PbCaZr2O6 (Cmmm)

This crystal was derived from BaCaZr2O6 (Imm2) by relaxing it anew from a structure of space group Cmmm, then replacing Ba by Pb.

Structure relaxed by r2SCAN in our DFT code. Also run on that structure: G0W0@PBE (VASP). Relaxed separately: PBE (our DFT code).

Computing times, on virtual CPUs of a shared Intel Xeon (Granite Rapids) server
Method | k-points | One run
r2SCAN (our DFT code) | 4×4×6 | 24 s on 1 CPU
r2SCAN (VASP) | 4×4×6 | not given
PBE (our DFT code) | 4×4×6 | 9.4 s on 1 CPU
r2SCAN+rVV10 (our DFT code) | 4×4×6 | 33 s on 1 CPU
HSEsol (VASP) | 3×3×4 | not given
G0W0@PBE (VASP) | 2×2×3 | not given
One run is the wall time to compute the 10-atom cell from scratch, at fixed geometry with those k-points, plus any analysis of its bands, orbitals and charges, which differs between methods.

A machine-learned potential finds that this structure, once disturbed, distorts and gains at least 39 meV per atom. The G0W0@PBE gap is rough, as its k-mesh is coarse. Spin-orbit coupling is left out of the properties listed below, though the crystal holds Pb.

The crystal is orthorhombic (Cmmm). Its primitive cell in POSCAR format:
PbCaZr2O6
1.0
4.0573 -4.0528 0
4.0573 4.0528 0
0 0 4.1699
O Ca Zr Pb
6 1 2 1
Direct
0 0.5 0.5
0.5 0 0.5
0.31 0.69 0
0.69 0.31 0
0.8195 0.8195 0
0.1805 0.1805 0
0 0 0.5
0 0.5 0
0.5 0 0
0.5 0.5 0.5

Ca has 8 O at 2.55 to 2.87 Å; Zr has 6 O at 2.08 to 2.10 Å; Pb has 8 O at 2.59 to 2.87 Å.

Band gap (eV): r2SCAN gives 3.40, G0W0@PBE gives 3.76, PBE gives 2.98
Formation energy (eV/atom): r2SCAN gives −3.094, PBE gives −2.827
Volume per atom (Å³): r2SCAN gives 13.71, PBE gives 13.98
Bulk modulus (GPa): PBE gives 149
Harmonic-mean electron mass (m_e): PBE gives 0.672
Harmonic-mean hole mass (m_e): r2SCAN gives 0.53, PBE gives 0.54

In r2SCAN the gap is nearly direct; the valence edge is mainly O p and Pb s; the conduction edge is mainly Zr d.

At 0 K, PBE finds it unstable, with imaginary vibration at the zone centre (down to 117i cm⁻¹).